Computed properties of Ru2NiSnSi2 (P4/mmm)

This crystal was modelled from Ru2NiGeSi2 (P4/mmm; itself made from RuSi by substitution) by replacing Ge by Sn.

How was it computed?
We optimised the atoms and lattice with plane-wave r2SCAN in our DFT code, keeping the symmetry. For comparison we relaxed it with the hybrid HSE06 (our DFT code) and PBEsol (our DFT code).

Computing times, on virtual CPUs of a shared AMD EPYC server
Method | k-points | One run
r2SCAN (our DFT code) | 13×13×5 | 39 s on 1 CPU
PBEsol (our DFT code) | 13×13×5 | 33 s on 1 CPU
rMS-RPBEl (VASP) | 13×13×5 | not given
LAK (VASP) | 13×13×5 | not given
HSE06 (our DFT code) | 11×11×4 | 57 s on 4 CPUs
One run is the wall time to compute the 6-atom cell from scratch, at fixed geometry with those k-points, plus any analysis of its bands, orbitals and charges, which differs between methods.

A machine-learned potential finds that this structure, once disturbed, distorts and gains at least 62 meV per atom. The properties listed below are for a state with no moment on Ni. HSE06 tends to make a metal's bands too wide and its moments too large, so a GGA is often nearer to measurement. The density of states is a broadened average over interpolated bands, and can be 20% or more from the value at the Fermi level itself.

Where are the atoms?
data_Ru2NiSnSi2
_symmetry_space_group_name_H-M 'P4/mmm'
_symmetry_Int_Tables_number 123
_cell_length_a 2.971
_cell_length_b 2.971
_cell_length_c 9.14
_cell_angle_alpha 90
_cell_angle_beta 90
_cell_angle_gamma 90
loop_
_atom_site_label
_atom_site_fract_x
_atom_site_fract_y
_atom_site_fract_z
Si1 0.5 0.5 0.1436
Ni1 0 0 0
Sn1 0.5 0.5 0.5
Ru1 0 0 0.2857

What is known of its stability?
At 0 K, PBEsol finds no imaginary vibration at the zone centre, though the machine-learned potential SevenNet-l3i5 finds it unstable against strain.

What does the calculation predict?
Property | Method and value
Formation energy (eV/atom) | r2SCAN gives −0.312, HSE06 gives −0.440, PBEsol gives −0.399
Volume per atom (Å³) | r2SCAN gives 13.44, HSE06 gives 13.32, PBEsol gives 13.36
Bulk modulus (GPa) | r2SCAN gives 200, HSE06 gives 206, PBEsol gives 203
Density of states at E_F (states/eV per atom) | r2SCAN gives 0.36, HSE06 gives 0.24, PBEsol gives 0.41
Shear modulus (GPa) | r2SCAN gives 59, PBEsol gives 61

It has no band gap in r2SCAN. It has none in HSE06 either.